Crystal record: LaMn2Si2N (Cmmm)

LaMn2Si2N was derived from LaMn2Ge2N (P4/mmm) by replacing Ge by Si.

Structure relaxed by PBEsol in the program VASP. Also run on that structure: r2SCAN (VASP). Relaxed separately: the machine-learned potential PET-OMat-S.

Computing times, on virtual CPUs of a shared Intel Xeon server
Method | k-points | One run
PBEsol (VASP) | 7×7×7 | not given
r2SCAN (VASP) | 7×7×7 | not given
r2SCAN-L (VASP) | 7×7×7 | not given
PET-OMat-S | n/a | under 1 s on 1 CPU
PBEsol+DMFT (w2dynamics) | 10×10×8 | 4.3 min on 8 CPUs
One run is the wall time to compute the 12-atom cell from scratch, at fixed geometry with those k-points, plus any analysis of its bands, orbitals and charges, which differs between methods. DMFT's k-points and times are for primitive cells, which can have fewer atoms, and one run covers its bands and all the iterations of its loop.

To within 0.02 Å, the relaxed crystal has the higher symmetry P4/mmm. A machine-learned potential finds that this structure, once disturbed, distorts and gains at least 16 meV per atom. In a test of crystals so near a higher symmetry, about one in twenty had stopped over 1 meV per atom short of its minimum. The formation energy's elemental references include antiferromagnetic fcc Mn. The density of states is a broadened average over interpolated bands, and can be 20% or more from the value at the Fermi level itself. Bulk LaMn2Si2N was computed with one antiparallel order, which can lower its symmetry. At its relaxed geometry under PBEsol, the parallel order ends about 75 meV per magnetic atom higher, and no other order was tried. A review of the runs doubts the density of states from PBEsol (VASP), as the average over energy may be far from the value at the Fermi level itself, and can even change the other way.

The crystal is orthorhombic (Cmmm). Its 12-atom cell in extended XYZ format, in Å:
12
Lattice="-3.9475 -3.9475 0 -3.9531 3.9531 0 -3.9503 0.0028 -5.3262" pbc="T T T"
N -3.95 0.003 -2.663
N -7.901 0.006 -2.663
Mn -3.952 1.978 -2.663
Mn -1.975 0.001 -2.663
Mn -3.949 -1.972 -2.663
Mn -5.925 0.004 -2.663
Si -5.924 -1.971 -4.114
Si -5.924 -1.971 -1.213
Si -5.927 1.979 -4.114
Si -5.927 1.979 -1.213
La 0 0 0
La -3.95 0.003 0

Method | Formation energy (eV/atom) | Volume per atom (Å³) | Bulk modulus (GPa) | Density of states within 0.4 eV of E_F (states/eV per atom)
PBEsol | −0.699 | 13.85 | n/a | 0.69
PET-OMat-S | −0.605 | 13.93 | 129 | n/a
r2SCAN | n/a | n/a | n/a | 0.45

It has no band gap in PBEsol, and the states at the Fermi level are mainly Mn d. Dynamical mean-field theory (PBEsol+DMFT in w2dynamics; U = 6.8 eV and J = 0.76 eV on Mn d; a static U of 6 eV on N p; no 4f states) describes the paramagnet at 600 K. Such results depend on U and J, and some true Mott insulators stay metals. The paramagnet is a bad metal, in which d electrons of Mn scatter too strongly to form quasiparticles, so it has no mass enhancement. It has unscreened d moments of up to 2.3 μB.

At 0 K, PET-OMat-S finds it unstable, with imaginary vibration at the zone centre (down to 97i cm⁻¹).